Magnetic moments of Tb2Cr6AsP4 (I4/mmm)

The starting structure is that of Eu2Cu6P5 (I4/mmm), with Eu replaced by Tb, Cu replaced by Cr, and the P on one of its sites replaced by As.

Method
VASP relaxed the atoms and the lattice in PBE, with PBE PAW potentials (P, Cr_pv, As, Tb_3), a 520 eV cutoff, Gaussian smearing of 0.1 eV and 7×7×7 k-points along the computed cell's own vectors. The spins are collinear and spin–orbit coupling is left out, so no moment has an orbital part. An atom's moment is the part within a sphere round it, so the atoms' moments needn't add up to the cell's. In a test, such moments on V to Ni lay typically 0.2 to 0.4 μB from measured ordered moments. In a test, a search of spin orders like the one below ended with antiparallel spins for three in four known antiferromagnets, and with parallel ones for seven in eight ferromagnets.

Computing times, on virtual CPUs of a shared server
Method | k-points | Work | Runs | Total CPU time
PBE (VASP) | 7×7×7 | 1 cell of 13 atoms, relaxed | 9 | 7.5 h
A total includes any relaxation, mostly from another method's geometry, and further runs for band edges, spin states, other properties or references, whose cells and meshes can differ.

The 4f electrons of Tb are frozen in the core, as in Tb³⁺, so no computed moment includes theirs. By Hund's rules the free ion has 9 μB, from spin and orbit together, and a crystal's field can lower that. The PBE formation energy is against the pure elements, each relaxed by the same method, and has no fitted corrections. In a test on known compounds, such values lay typically 0.05 eV per atom from measured enthalpies, and over 0.18 in one case of ten. It doesn't show whether the crystal is stable against other compounds.

Structure
The crystal is tetragonal (I4/mmm). Its 13-atom cell in JSON:
{"lattice_angstrom": [[0.0, -3.887, 0.0], [-3.887, 0.0, 0.0], [1.9435, -1.9435, -13.3473]], "species": ["P", "P", "P", "P", "Cr", "Cr", "Cr", "Cr", "Cr", "Cr", "As", "Tb", "Tb"], "fractional": [[0.8902, 0.1098, 0.2197], [0.1098, 0.8902, 0.7803], [0.7948, 0.2052, 0.4104], [0.2052, 0.7948, 0.5896], [0.4414, 0.0586, 0.1173], [0.9414, 0.5586, 0.1173], [0.5586, 0.9414, 0.8827], [0.0586, 0.4414, 0.8827], [0.75, 0.75, 0.5], [0.25, 0.25, 0.5], [0.5, 0.5, 0.0], [0.6557, 0.3443, 0.6886], [0.3443, 0.6557, 0.3114]]}

Spin moments in μB, without the 4f electrons of Tb, in the same order of atoms:
PBE: 0.00 0.00 0.00 0.00 2.53 −2.53 −2.53 2.53 0.07 −0.07 0.00 0.00 0.00

Results
Property | Method and value
Net spin moment of the 13-atom cell, without the 4f electrons of Tb | PBE gives 0.00 μB
Formation energy | PBE gives −0.550 eV/atom
Volume | PBE gives 15.51 Å³ per atom

In PBE the state given has antiparallel spins that cancel, and no gap or one of under 0.1 eV. Its spins started with sizes of 3 μB on Cr. The crystal was first relaxed from a start with parallel spins, and two other patterns of signs were then tried at that geometry. The lower lay 5 meV per atom of Cr below the first state, so it was relaxed in its turn and is the one given. The first had parallel spins, with a net moment of 9.64 μB for this cell. So small a difference leaves the true order open. The relaxation kept the symmetry of the atoms and their starting spins. Any distortions of under 0.02 Å were then averaged out.